Relaxed structures: LuPb2

Films of LuPb2 were cut with (001), (100), (110) or (101) faces. Each has the bulk's composition, and bare surfaces. The in-plane lattice was held at the bulk's, and all atoms relaxed.

The (001) surface of LuPb2 (I4/mmm), 11.0 Å film, relaxed in r2SCAN:
6
Lattice="3.8985 0 0 0 3.8985 0 0 0 22.091" pbc="T T F"
Pb 0 0 6.17
Lu 1.949 1.949 7.916
Pb 0 0 9.654
Pb 1.949 1.949 12.437
Lu 0 0 14.175
Pb 1.949 1.949 15.921

The (001) surface of LuPb2 (I4/mmm), 11.0 Å film, relaxed in PBEsol:
6
Lattice="3.8469 0 0 0 3.8469 0 0 0 22.091" pbc="T T F"
Pb 0 0 6.413
Lu 1.923 1.923 8.159
Pb 0 0 9.919
Pb 1.923 1.923 12.172
Lu 0 0 13.932
Pb 1.923 1.923 15.678

The (001) surface of LuPb2 (I4/mmm), 11.0 Å film, relaxed in r2SCAN+SOC:
6
Lattice="3.9404 0 0 0 3.9404 0 0 0 22.091" pbc="T T F"
Pb 0 0 6.357
Lu 1.97 1.97 8.067
Pb 0 0 9.769
Pb 1.97 1.97 12.323
Lu 0 0 14.024
Pb 1.97 1.97 15.734

The (110) surface of LuPb2 (I4/mmm), 10.9 Å film, relaxed in r2SCAN:
12
Lattice="5.5133 0 0 -2.7566 5.5217 0 0 0 21.1605" pbc="T T F"
Pb 0 1.755 6.345
Pb 2.757 3.767 6.345
Lu 2.757 0 6.578
Lu 0 0 9.216
Pb 2.757 1.861 9.203
Pb 0 3.66 9.203
Lu 2.757 0 11.945
Pb 0 1.861 11.958
Pb 2.757 3.66 11.958
Lu 0 0 14.583
Pb 2.757 1.755 14.815
Pb 0 3.767 14.815

The (110) surface of LuPb2 (I4/mmm), 10.9 Å film, relaxed in PBEsol:
12
Lattice="5.4403 0 0 -2.7201 5.5042 0 0 0 21.1605" pbc="T T F"
Pb 0 1.804 6.432
Pb 2.72 3.7 6.432
Lu 2.72 0 6.656
Lu 0 0 9.225
Pb 2.72 1.874 9.219
Pb 0 3.63 9.219
Lu 2.72 0 11.935
Pb 0 1.874 11.942
Pb 2.72 3.63 11.942
Lu 0 0 14.504
Pb 2.72 1.804 14.729
Pb 0 3.7 14.729

The (110) surface of LuPb2 (I4/mmm), 10.9 Å film, relaxed in r2SCAN+SOC:
12
Lattice="5.5725 0 0 -2.7863 5.3686 0 0 0 21.1605" pbc="T T F"
Pb 0 1.655 6.289
Pb 2.786 3.714 6.289
Lu 2.786 0 6.584
Lu 0 0 9.207
Pb 2.786 1.803 9.2
Pb 0 3.565 9.2
Lu 2.786 0 11.954
Pb 0 1.803 11.96
Pb 2.786 3.565 11.96
Lu 0 0 14.576
Pb 2.786 1.655 14.871
Pb 0 3.714 14.871

The (101) surface of LuPb2 (I4/mmm), 10.9 Å film, relaxed in r2SCAN:
9
Lattice="3.8985 0 0 -1.9492 5.8556 0 0 0 22.7113" pbc="T T F"
Pb 1.949 0.982 6.641
Lu 1.949 4.398 7.557
Pb 0 2.337 8.995
Pb 0 5.703 9.914
Lu 1.949 3.307 11.356
Pb 0 0.91 12.797
Pb 0 4.276 13.716
Lu 1.949 2.215 15.155
Pb 1.949 5.631 16.071

The (101) surface of LuPb2 (I4/mmm), 10.9 Å film, relaxed in PBEsol:
9
Lattice="3.8469 0 0 -1.9234 5.8306 0 0 0 22.7113" pbc="T T F"
Pb 1.923 0.978 6.705
Lu 1.923 4.373 7.614
Pb 0 2.277 9.017
Pb 0 5.651 9.973
Lu 1.923 3.292 11.356
Pb 0 0.934 12.739
Pb 0 4.308 13.695
Lu 1.923 2.212 15.097
Pb 1.923 5.607 16.007

The (101) surface of LuPb2 (I4/mmm), 10.9 Å film, relaxed in r2SCAN+SOC:
9
Lattice="3.9404 0 0 -1.9702 5.7178 0 0 0 22.7113" pbc="T T F"
Pb 1.97 1.077 6.633
Lu 1.97 4.368 7.577
Pb 0 2.351 9.005
Pb 0 5.632 9.928
Lu 1.97 3.229 11.356
Pb 0 0.826 12.783
Pb 0 4.107 13.707
Lu 1.97 2.089 15.135
Pb 1.97 5.38 16.078
